NaAgCl2 (Pmmm)

This crystal was derived from NaCl (Fm-3m) by making a 3 + 3 superlattice of Na and Ag (110) planes.

How was it computed?
The DFT code relaxed the cell in PBEsol, with the DFT code's soft PAW datasets, plane waves to 420 eV, Gaussian smearing of 0.02 eV. That geometry also served for r2SCAN.

Computing times, on virtual CPUs of a shared Intel Xeon (Granite Rapids) server
Method | k-points | One run
PBEsol | 7×5×2 | 74 s on 1 CPU
r2SCAN | 7×5×2 | 2.1 min on 1 CPU
One run is the wall time to compute the 12-atom cell from scratch, at fixed geometry with those k-points, plus any analysis of its bands, orbitals and charges, which differs between methods.

Where are the atoms?
The crystal is orthorhombic (Pmmm). Its primitive cell in POSCAR format:
NaAgCl2
1.0
3.9422 0 0
0 5.524 0
0 0 11.5827
Ag Na Cl
3 3 6
Direct
0 0 0.0032
0 0 0.3301
0.5 0.5 0.1667
0 0 0.6667
0.5 0.5 0.4943
0.5 0.5 0.839
0 0.5 0.007
0 0.5 0.3263
0 0.5 0.6667
0.5 0 0.1667
0.5 0 0.4938
0.5 0 0.8395

Na has 6 Cl at 2.76 to 2.81 Å; Ag has 6 Cl at 2.70 to 2.76 Å.

What does the calculation predict?
Property | PBEsol | r2SCAN
Band gap (eV) | 1.72 | 2.47
Formation energy (eV/atom) | −1.134 | n/a
Volume per atom (Å³) | 21.02 | n/a
Mean static permittivity | 9.1 | n/a
Bulk modulus (GPa) | 37 | n/a
Harmonic-mean electron mass (m_e) | 0.346 | 0.378
Mean electronic permittivity | 3.76 | 3.36
Shear modulus (GPa) | 11 | n/a
Debye temperature from elasticity (K) | 204 | n/a

In PBEsol the gap is indirect; the valence edge is mainly Ag d and Cl p; the conduction edge is mainly Ag s and Cl s.

What is known of its stability?
At 0 K, PBEsol finds no imaginary vibration at the zone centre.